Relaxed structures: TiWN

Biaxial strain was applied to TiWN in the (001) plane. Positive strain is tensile. Indices refer to the conventional cell of the ordered crystal (Cm). On the hexagonal axes of the simpler crystal in which Ti and W aren't told apart, (001) is of the type {0001}. The atoms and the rest of the lattice relaxed, so that the only stress is the imposed one.

TiWN (Cm), relaxed in r2SCAN (VASP):
{"group": "Cm", "cell": {"a": 5.121, "b": 8.887, "c": 4.778, "beta": 90.24}, "sites": [["N", "2a", 0.0045, 0, 0.0018], ["N", "4b", 0.4952, 0.1656, 0.5004], ["Ti", "2a", 0.3409, 0, 0.2369], ["Ti", "4b", 0.1651, 0.1705, 0.7565], ["W", "2a", 0.172, 0.5, 0.7505], ["W", "4b", 0.331, 0.3356, 0.2484]]}

TiWN (Cm), relaxed in PBEsol (VASP):
{"group": "Cm", "cell": {"a": 5.088, "b": 8.83, "c": 4.752, "beta": 90.25}, "sites": [["N", "2a", 0.0047, 0, 0.0012], ["N", "4b", 0.4952, 0.166, 0.5006], ["Ti", "2a", 0.3399, 0, 0.2389], ["Ti", "4b", 0.1655, 0.1699, 0.7557], ["W", "2a", 0.1715, 0.5, 0.7493], ["W", "4b", 0.3313, 0.3355, 0.2489]]}

TiWN (Cm), relaxed in AM05 (SIESTA):
{"group": "Cm", "cell": {"a": 5.092, "b": 8.832, "c": 4.751, "beta": 90.23}, "sites": [["N", "2a", 0.0046, 0, 0.0013], ["N", "4b", 0.4953, 0.166, 0.5005], ["Ti", "2a", 0.34, 0, 0.2391], ["Ti", "4b", 0.1654, 0.17, 0.7557], ["W", "2a", 0.1717, 0.5, 0.7495], ["W", "4b", 0.3311, 0.3356, 0.2489]]}

TiWN (Cm), -0.75% biaxial strain in the (001) plane, relaxed in r2SCAN (VASP):
{"group": "Cm", "cell": {"a": 5.083, "b": 8.821, "c": 4.81, "beta": 90.27}, "sites": [["N", "2a", 0.0047, 0, 0.0019], ["N", "4b", 0.4953, 0.1658, 0.5005], ["Ti", "2a", 0.3408, 0, 0.2371], ["Ti", "4b", 0.1654, 0.1703, 0.7567], ["W", "2a", 0.1718, 0.5, 0.7507], ["W", "4b", 0.3306, 0.3354, 0.2479]]}

TiWN (Cm), -0.75% biaxial strain in the (001) plane, relaxed in PBEsol (VASP):
{"group": "Cm", "cell": {"a": 5.049, "b": 8.764, "c": 4.784, "beta": 90.27}, "sites": [["N", "2a", 0.0049, 0, 0.0011], ["N", "4b", 0.4953, 0.166, 0.5007], ["Ti", "2a", 0.3399, 0, 0.239], ["Ti", "4b", 0.1658, 0.1698, 0.756], ["W", "2a", 0.1713, 0.5, 0.7496], ["W", "4b", 0.3309, 0.3353, 0.2483]]}

TiWN (Cm), -0.75% biaxial strain in the (001) plane, relaxed in AM05 (SIESTA):
{"group": "Cm", "cell": {"a": 5.053, "b": 8.765, "c": 4.783, "beta": 90.27}, "sites": [["N", "2a", 0.0049, 0, 0.0013], ["N", "4b", 0.4954, 0.1661, 0.5006], ["Ti", "2a", 0.3399, 0, 0.2393], ["Ti", "4b", 0.1657, 0.1698, 0.7558], ["W", "2a", 0.1716, 0.5, 0.7499], ["W", "4b", 0.3308, 0.3354, 0.2483]]}

TiWN (Cm), -1.5% biaxial strain in the (001) plane, relaxed in r2SCAN (VASP):
{"group": "Cm", "cell": {"a": 5.044, "b": 8.754, "c": 4.843, "beta": 90.3}, "sites": [["N", "2a", 0.0049, 0, 0.0019], ["N", "4b", 0.4954, 0.1658, 0.5006], ["Ti", "2a", 0.3406, 0, 0.2374], ["Ti", "4b", 0.1658, 0.1702, 0.7569], ["W", "2a", 0.1717, 0.5, 0.7509], ["W", "4b", 0.3302, 0.3352, 0.2474]]}

TiWN (Cm), -1.5% biaxial strain in the (001) plane, relaxed in PBEsol (VASP):
{"group": "Cm", "cell": {"a": 5.011, "b": 8.697, "c": 4.816, "beta": 90.28}, "sites": [["N", "2a", 0.0052, 0, 0.0011], ["N", "4b", 0.4953, 0.1661, 0.5008], ["Ti", "2a", 0.3398, 0, 0.2392], ["Ti", "4b", 0.166, 0.1697, 0.7561], ["W", "2a", 0.1712, 0.5, 0.75], ["W", "4b", 0.3307, 0.3351, 0.2479]]}

TiWN (Cm), -1.5% biaxial strain in the (001) plane, relaxed in AM05 (SIESTA):
{"group": "Cm", "cell": {"a": 5.015, "b": 8.699, "c": 4.815, "beta": 90.28}, "sites": [["N", "2a", 0.0052, 0, 0.0013], ["N", "4b", 0.4954, 0.1661, 0.5008], ["Ti", "2a", 0.3398, 0, 0.2394], ["Ti", "4b", 0.1659, 0.1697, 0.7559], ["W", "2a", 0.1714, 0.5, 0.7502], ["W", "4b", 0.3305, 0.3352, 0.2478]]}

TiWN (Cm), -2.25% biaxial strain in the (001) plane, relaxed in r2SCAN (VASP):
{"group": "Cm", "cell": {"a": 5.006, "b": 8.688, "c": 4.877, "beta": 90.32}, "sites": [["N", "2a", 0.0051, 0, 0.0019], ["N", "4b", 0.4954, 0.1659, 0.5007], ["Ti", "2a", 0.3404, 0, 0.2376], ["Ti", "4b", 0.1661, 0.17, 0.7568], ["W", "2a", 0.1715, 0.5, 0.7512], ["W", "4b", 0.33, 0.335, 0.2471]]}

TiWN (Cm), -2.25% biaxial strain in the (001) plane, relaxed in PBEsol (VASP):
{"group": "Cm", "cell": {"a": 4.973, "b": 8.631, "c": 4.851, "beta": 90.28}, "sites": [["N", "2a", 0.0055, 0, 0.0011], ["N", "4b", 0.4953, 0.1661, 0.5009], ["Ti", "2a", 0.3397, 0, 0.2394], ["Ti", "4b", 0.1662, 0.1696, 0.756], ["W", "2a", 0.171, 0.5, 0.7506], ["W", "4b", 0.3304, 0.335, 0.2475]]}

TiWN (Cm), -2.25% biaxial strain in the (001) plane, relaxed in AM05 (SIESTA):
{"group": "Cm", "cell": {"a": 4.977, "b": 8.633, "c": 4.849, "beta": 90.28}, "sites": [["N", "2a", 0.0055, 0, 0.0012], ["N", "4b", 0.4954, 0.1661, 0.5008], ["Ti", "2a", 0.3397, 0, 0.2396], ["Ti", "4b", 0.1661, 0.1696, 0.7559], ["W", "2a", 0.1712, 0.5, 0.7507], ["W", "4b", 0.3303, 0.335, 0.2475]]}

TiWN (Cm), -2.25% biaxial strain in the (001) plane, other dimensions held, relaxed in r2SCAN (VASP):
{"group": "Cm", "cell": {"a": 5.006, "b": 8.688, "c": 4.778, "beta": 90.23}, "sites": [["N", "2a", 0.0062, 0, 0.0011], ["N", "4b", 0.4947, 0.1658, 0.5011], ["Ti", "2a", 0.3406, 0, 0.2372], ["Ti", "4b", 0.1659, 0.1702, 0.7572], ["W", "2a", 0.1712, 0.5, 0.7512], ["W", "4b", 0.3305, 0.335, 0.247]]}

TiWN (Cm), -2.25% biaxial strain in the (001) plane, other dimensions held, relaxed in PBEsol (VASP):
{"group": "Cm", "cell": {"a": 4.973, "b": 8.631, "c": 4.752, "beta": 90.25}, "sites": [["N", "2a", 0.0065, 0, 0.0004], ["N", "4b", 0.4946, 0.1661, 0.5013], ["Ti", "2a", 0.3399, 0, 0.239], ["Ti", "4b", 0.1661, 0.1698, 0.7564], ["W", "2a", 0.1707, 0.5, 0.7505], ["W", "4b", 0.3307, 0.3349, 0.2474]]}

TiWN (Cm), -2.25% biaxial strain in the (001) plane, other dimensions held, relaxed in AM05 (SIESTA):
{"group": "Cm", "cell": {"a": 4.977, "b": 8.633, "c": 4.751, "beta": 90.23}, "sites": [["N", "2a", 0.0064, 0, 0.0005], ["N", "4b", 0.4947, 0.1661, 0.5012], ["Ti", "2a", 0.34, 0, 0.2391], ["Ti", "4b", 0.166, 0.1698, 0.7563], ["W", "2a", 0.171, 0.5, 0.7505], ["W", "4b", 0.3306, 0.335, 0.2474]]}
